Relaxed structures: InPS4

Biaxial strain was applied to InPS4 in the (100) plane. Positive strain is tensile. The atoms and the rest of the lattice relaxed, so that the only stress is the imposed one.

InPS4 (I-4), relaxed in r2SCAN:
{"group": "I-4", "cell": {"a": 5.753, "c": 9.046}, "sites": [["In", "2a", 0, 0, 0], ["P", "2c", 0, 0.5, 0.25], ["S", "8g", 0.1952, 0.7314, 0.3693]]}

InPS4 (I-4), -1.5% biaxial strain in the (100) plane, relaxed in r2SCAN:
{"group": "C2", "cell": {"a": 8.107, "b": 8.911, "c": 5.667, "beta": 134.17}, "sites": [["In", "2a", 0, 0.0034, 0], ["P", "2b", 0, 0.7492, 0.5], ["S", "4c", 0.1924, 0.6291, 0.9285], ["S", "4c", 0.2316, 0.8696, 0.5358]]}

InPS4 (I-4), -1.5% biaxial strain in the (100) plane, relaxed in PBEsol:
{"group": "C2", "cell": {"a": 7.971, "b": 8.819, "c": 5.572, "beta": 134.18}, "sites": [["In", "2a", 0, 0.0034, 0], ["P", "2b", 0, 0.7492, 0.5], ["S", "4c", 0.1899, 0.6277, 0.9357], ["S", "4c", 0.241, 0.871, 0.5478]]}

InPS4 (I-4), -0.75% biaxial strain in the (100) plane, relaxed in r2SCAN:
{"group": "C2", "cell": {"a": 8.121, "b": 8.979, "c": 5.71, "beta": 134.6}, "sites": [["In", "2a", 0, 0.0016, 0], ["P", "2b", 0, 0.7496, 0.5], ["S", "4c", 0.1937, 0.6299, 0.9275], ["S", "4c", 0.2316, 0.8695, 0.5362]]}

InPS4 (I-4), -0.75% biaxial strain in the (100) plane, relaxed in PBEsol:
{"group": "C2", "cell": {"a": 7.986, "b": 8.886, "c": 5.615, "beta": 134.6}, "sites": [["In", "2a", 0, 0.0016, 0], ["P", "2b", 0, 0.7496, 0.5], ["S", "4c", 0.1914, 0.6285, 0.9347], ["S", "4c", 0.241, 0.8708, 0.5481]]}

InPS4 (I-4), +0.75% biaxial strain in the (100) plane, relaxed in r2SCAN:
{"group": "C2", "cell": {"a": 8.141, "b": 9.114, "c": 5.725, "beta": 134.6}, "sites": [["In", "2a", 0, 0.9985, 0], ["P", "2b", 0, 0.2504, 0.5], ["S", "4c", 0.195, 0.3691, 0.9262], ["S", "4c", 0.2291, 0.1315, 0.5325]]}

InPS4 (I-4), +0.75% biaxial strain in the (100) plane, relaxed in PBEsol:
{"group": "C2", "cell": {"a": 8.006, "b": 9.02, "c": 5.629, "beta": 134.61}, "sites": [["In", "2a", 0, 0.9985, 0], ["P", "2b", 0, 0.2504, 0.5], ["S", "4c", 0.1928, 0.3704, 0.9334], ["S", "4c", 0.2384, 0.1302, 0.5441]]}

InPS4 (I-4), +1.5% biaxial strain in the (100) plane, relaxed in r2SCAN:
{"group": "C2", "cell": {"a": 8.147, "b": 9.182, "c": 5.697, "beta": 134.21}, "sites": [["In", "2a", 0, 0.9971, 0], ["P", "2b", 0, 0.2507, 0.5], ["S", "4c", 0.1949, 0.3689, 0.9258], ["S", "4c", 0.2268, 0.1321, 0.5288]]}

InPS4 (I-4), +1.5% biaxial strain in the (100) plane, relaxed in PBEsol:
{"group": "C2", "cell": {"a": 8.012, "b": 9.088, "c": 5.603, "beta": 134.22}, "sites": [["In", "2a", 0, 0.9972, 0], ["P", "2b", 0, 0.2507, 0.5], ["S", "4c", 0.1928, 0.3702, 0.9331], ["S", "4c", 0.2359, 0.1309, 0.5402]]}

InPS4 (I-4), +1.5% biaxial strain in the (100) plane, other dimensions held, relaxed in r2SCAN:
{"group": "C2", "cell": {"a": 8.198, "b": 9.182, "c": 5.753, "beta": 134.57}, "sites": [["In", "2a", 0, 0.0018, 0], ["P", "2b", 0, 0.7496, 0.5], ["S", "4c", 0.1961, 0.6313, 0.4679], ["S", "4c", 0.2255, 0.868, 0.923]]}

InPS4 (I-4), +1.5% biaxial strain in the (100) plane, other dimensions held, relaxed in PBEsol:
{"group": "C2", "cell": {"a": 8.061, "b": 9.088, "c": 5.657, "beta": 134.57}, "sites": [["In", "2a", 0, 0.0019, 0], ["P", "2b", 0, 0.7496, 0.5], ["S", "4c", 0.1941, 0.6301, 0.4566], ["S", "4c", 0.2347, 0.8691, 0.9301]]}
